Monoclinic TaNbAs2P2 from first principles

This crystal was derived from NbAsP (Cm; itself made from NbAs2 by substitution) by making a 1 + 1 superlattice of Nb and Ta (010) planes (on the ordered crystal's own axes).

We optimised the atoms and lattice with plane-wave r2SCAN in our DFT code, keeping the symmetry. For comparison we relaxed it with the hybrid HSE06 (our DFT code), PBEsol (VASP) and the machine-learned potential PET-OMAD-S.

Computing times, on virtual CPUs of a shared AMD EPYC server
Method | k-points | One run
r2SCAN (our DFT code) | 7×4×3 | 1.7 min on 1 CPU
r2SCAN (GPAW) | 7×4×3 | not given
PBEsol (VASP) | 7×4×3 | not given
r2SCAN+SOC (our DFT code) | 7×4×3 | 1.9 min on 2 CPUs
HSE06 (our DFT code) | 5×3×2 | 2 min on 1 CPU
HISS (our DFT code) | 5×3×2 | 2.3 min on 1 CPU
PET-OMAD-S | n/a | under 1 s on 1 CPU
One run is the wall time to compute the 12-atom cell from scratch, at fixed geometry with those k-points, plus any analysis of its bands, orbitals and charges, which differs between methods. Semilocal runs correct the energies, forces and stresses of HSE06 (our DFT code) and HISS (our DFT code) for a coarse k-mesh, and a single run's time leaves them out.

The formation energy's elemental references include orthorhombic P.

Method | Formation energy (eV/atom) | Volume per atom (Å³) | Bulk modulus (GPa)
r2SCAN | −0.654 | 17.06 | n/a
HSE06 | −0.723 | 16.77 | n/a
PBEsol | −0.652 | 16.64 | n/a
PET-OMAD-S | −0.652 | 16.66 | 141

It has no band gap in r2SCAN. It has none in HSE06 or HISS either.

At 0 K, PET-OMAD-S finds no imaginary vibration in a supercell of 48 atoms.

data_TaNbAs2P2
_symmetry_space_group_name_H-M 'Pm'
_symmetry_Int_Tables_number 6
_cell_length_a 7.683
_cell_length_b 3.355
_cell_length_c 8.556
_cell_angle_alpha 90
_cell_angle_beta 111.79
_cell_angle_gamma 90
loop_
_atom_site_label
_atom_site_fract_x
_atom_site_fract_y
_atom_site_fract_z
P1 0.6176 0 0.1441
P2 0.1159 0.5 0.645
P3 0.6931 0 0.5911
P4 0.1914 0.5 0.0901
As1 0.3961 0 0.8711
As2 0.8968 0.5 0.3704
As3 0.2967 0 0.4003
As4 0.7964 0.5 0.9008
Ta1 0.9596 0 0.1556
Nb1 0.4588 0.5 0.6559
Ta2 0.0383 0 0.8379
Nb2 0.5394 0.5 0.3377